Relaxed structures: Sn2SbTeSe3

In Sn2SbTeSe3, every Sb atom was replaced by P, As or Bi. Each began in the structure of Sn2SbTeSe3, and the atoms and the lattice relaxed within its symmetry.

Sn2SbTeSe3 (C2), relaxed in PBEsol (GPAW):
{"group": "C2", "cell": {"a": 13.954, "b": 8.198, "c": 9.797, "beta": 133.79}, "sites": [["Sb", "2a", 0, 0.7614, 0], ["Sb", "2b", 0, 0.0377, 0.5], ["Se", "4c", 0.051, 0.2398, 0.3335], ["Se", "4c", 0.1976, 0.9823, 0.1497], ["Se", "4c", 0.2188, 0.5133, 0.1826], ["Sn", "4c", 0.2221, 0.2601, 0.9867], ["Sn", "4c", 0.2465, 0.4881, 0.5169], ["Te", "4c", 0.0301, 0.738, 0.3375]]}

Sn2PTeSe3 (C2), unstable to distortion according to a learned potential, relaxed in PBEsol (GPAW):
{"group": "C2", "cell": {"a": 13.507, "b": 8.209, "c": 9.473, "beta": 133.4}, "sites": [["P", "2a", 0, 0.0216, 0], ["P", "2b", 0, 0.7972, 0.5], ["Se", "4c", 0.055, 0.2241, 0.8678], ["Se", "4c", 0.1786, 0.9793, 0.6353], ["Se", "4c", 0.2345, 0.5125, 0.6946], ["Sn", "4c", 0.2193, 0.2568, 0.4754], ["Sn", "4c", 0.2384, 0.4881, 0.9973], ["Te", "4c", 0.0289, 0.751, 0.8312]]}

Sn2AsTeSe3 (C2), relaxed in PBEsol (GPAW):
{"group": "C2", "cell": {"a": 13.642, "b": 8.133, "c": 9.592, "beta": 133.36}, "sites": [["As", "2a", 0, 0.7771, 0], ["As", "2b", 0, 0.0286, 0.5], ["Se", "4c", 0.0515, 0.2331, 0.3504], ["Se", "4c", 0.1855, 0.9807, 0.1401], ["Se", "4c", 0.2265, 0.5149, 0.1901], ["Sn", "4c", 0.2207, 0.2591, 0.9809], ["Sn", "4c", 0.2446, 0.4878, 0.5091], ["Te", "4c", 0.0281, 0.7426, 0.3314]]}

Sn2BiTeSe3 (C2), relaxed in PBEsol (GPAW):
{"group": "C2", "cell": {"a": 14.023, "b": 8.14, "c": 9.955, "beta": 133.59}, "sites": [["Bi", "2a", 0, 0.0487, 0], ["Bi", "2b", 0, 0.7649, 0.5], ["Se", "4c", 0.0501, 0.2409, 0.8162], ["Se", "4c", 0.2145, 0.9813, 0.6672], ["Se", "4c", 0.2167, 0.5085, 0.6837], ["Sn", "4c", 0.2209, 0.258, 0.4938], ["Sn", "4c", 0.2443, 0.4877, 0.0167], ["Te", "4c", 0.0279, 0.7378, 0.8358]]}

Sn2AsTeSe3 (C2), held on the lattice of Sn2SbTeSe3, relaxed in r2SCAN (VASP):
{"group": "C2", "cell": {"a": 14.085, "b": 8.326, "c": 9.935, "beta": 133.81}, "sites": [["As", "2a", 0, 0.8037, 0], ["As", "2b", 0, 0.0262, 0.5], ["Se", "4c", 0.0519, 0.2281, 0.3571], ["Se", "4c", 0.1885, 0.983, 0.15], ["Se", "4c", 0.2334, 0.5048, 0.1925], ["Sn", "4c", 0.2215, 0.2539, 0.9741], ["Sn", "4c", 0.243, 0.49, 0.498], ["Te", "4c", 0.0302, 0.7463, 0.3255]]}

Sn2AsTeSe3 (C2), held on the lattice of Sn2SbTeSe3, relaxed in PBEsol (GPAW):
{"group": "C2", "cell": {"a": 13.955, "b": 8.197, "c": 9.799, "beta": 133.8}, "sites": [["As", "2a", 0, 0.788, 0], ["As", "2b", 0, 0.0267, 0.5], ["Se", "4c", 0.0521, 0.2309, 0.3549], ["Se", "4c", 0.1872, 0.9806, 0.1449], ["Se", "4c", 0.2313, 0.5104, 0.1926], ["Sn", "4c", 0.2209, 0.2555, 0.9766], ["Sn", "4c", 0.2443, 0.49, 0.5048], ["Te", "4c", 0.0286, 0.7462, 0.3263]]}
